Relaxed structures: MgSe

Biaxial strain was applied to MgSe in the (001) plane. Positive strain is tensile. The atoms and the rest of the lattice relaxed, so that the only stress is the imposed one.

MgSe (F-43m), relaxed in vdW-DF (SIESTA):
{"group": "F-43m", "cell": {"a": 6.086}, "sites": [["Mg", "4a", 0, 0, 0], ["Se", "4c", 0.25, 0.25, 0.25]]}

MgSe (F-43m), -1.5% biaxial strain in the (001) plane, relaxed in r2SCAN (our DFT code):
{"group": "I-4m2", "cell": {"a": 4.142, "c": 6.065}, "sites": [["Mg", "2a", 0, 0, 0], ["Se", "2c", 0, 0.5, 0.25]]}

MgSe (F-43m), -1.5% biaxial strain in the (001) plane, relaxed in r2SCAN+D3(BJ) (our DFT code):
{"group": "I-4m2", "cell": {"a": 4.119, "c": 6.035}, "sites": [["Mg", "2a", 0, 0, 0], ["Se", "2c", 0, 0.5, 0.25]]}

MgSe (F-43m), -1.5% biaxial strain in the (001) plane, relaxed in vdW-DF (SIESTA):
{"group": "I-4m2", "cell": {"a": 4.239, "c": 6.197}, "sites": [["Mg", "2a", 0, 0, 0], ["Se", "2c", 0, 0.5, 0.25]]}

MgSe (F-43m), +1.5% biaxial strain in the (001) plane, relaxed in r2SCAN (our DFT code):
{"group": "I-4m2", "cell": {"a": 4.268, "c": 5.821}, "sites": [["Mg", "2a", 0, 0, 0], ["Se", "2c", 0, 0.5, 0.25]]}

MgSe (F-43m), +1.5% biaxial strain in the (001) plane, relaxed in r2SCAN+D3(BJ) (our DFT code):
{"group": "I-4m2", "cell": {"a": 4.245, "c": 5.785}, "sites": [["Mg", "2a", 0, 0, 0], ["Se", "2c", 0, 0.5, 0.25]]}

MgSe (F-43m), +1.5% biaxial strain in the (001) plane, relaxed in vdW-DF (SIESTA):
{"group": "I-4m2", "cell": {"a": 4.368, "c": 5.969}, "sites": [["Mg", "2a", 0, 0, 0], ["Se", "2c", 0, 0.5, 0.25]]}

MgSe (F-43m), +3% biaxial strain in the (001) plane, relaxed in r2SCAN (our DFT code):
{"group": "I-4m2", "cell": {"a": 4.331, "c": 5.687}, "sites": [["Mg", "2a", 0, 0, 0], ["Se", "2c", 0, 0.5, 0.25]]}

MgSe (F-43m), +3% biaxial strain in the (001) plane, relaxed in r2SCAN+D3(BJ) (our DFT code):
{"group": "I-4m2", "cell": {"a": 4.307, "c": 5.647}, "sites": [["Mg", "2a", 0, 0, 0], ["Se", "2c", 0, 0.5, 0.25]]}

MgSe (F-43m), +3% biaxial strain in the (001) plane, relaxed in vdW-DF (SIESTA):
{"group": "I-4m2", "cell": {"a": 4.433, "c": 5.843}, "sites": [["Mg", "2a", 0, 0, 0], ["Se", "2c", 0, 0.5, 0.25]]}

MgSe (F-43m), +3% biaxial strain in the (001) plane, other dimensions held, relaxed in r2SCAN (our DFT code):
{"group": "I-4m2", "cell": {"a": 4.331, "c": 5.947}, "sites": [["Mg", "2a", 0, 0, 0], ["Se", "2c", 0, 0.5, 0.25]]}

MgSe (F-43m), +3% biaxial strain in the (001) plane, other dimensions held, relaxed in r2SCAN+D3(BJ) (our DFT code):
{"group": "I-4m2", "cell": {"a": 4.307, "c": 5.914}, "sites": [["Mg", "2a", 0, 0, 0], ["Se", "2c", 0, 0.5, 0.25]]}

MgSe (F-43m), +3% biaxial strain in the (001) plane, other dimensions held, relaxed in vdW-DF (SIESTA):
{"group": "I-4m2", "cell": {"a": 4.433, "c": 6.086}, "sites": [["Mg", "2a", 0, 0, 0], ["Se", "2c", 0, 0.5, 0.25]]}
